Relaxed structures: Ge2Bi2Te5

In Ge2Bi2Te5, every Bi atom was replaced by Sc, Ga or Sb. Each began in the structure of Ge2Bi2Te5, and the atoms and the lattice relaxed within its symmetry.

Ge2Bi2Te5 (R3m), relaxed in rev-vdW-DF2 (VASP):
{"group": "R3m", "cell": {"a": 4.288, "c": 53.995}, "sites": [["Bi", "3a", 0, 0, 0.1017], ["Bi", "3a", 0, 0, 0.6903], ["Ge", "3a", 0, 0, 0.5082], ["Ge", "3a", 0, 0, 0.9077], ["Te", "3a", 0, 0, 0.2013], ["Te", "3a", 0, 0, 0.397], ["Te", "3a", 0, 0, 0.6005], ["Te", "3a", 0, 0, 0.8026], ["Te", "3a", 0, 0, 0.9905]]}

Ge2Sb2Te5 (R3m), relaxed in rev-vdW-DF2 (VASP):
{"group": "R3m", "cell": {"a": 4.235, "c": 53.431}, "sites": [["Ge", "3a", 0, 0, 0.5071], ["Ge", "3a", 0, 0, 0.9082], ["Sb", "3a", 0, 0, 0.1006], ["Sb", "3a", 0, 0, 0.6915], ["Te", "3a", 0, 0, 0.2009], ["Te", "3a", 0, 0, 0.3969], ["Te", "3a", 0, 0, 0.6017], ["Te", "3a", 0, 0, 0.8008], ["Te", "3a", 0, 0, 0.9923]]}
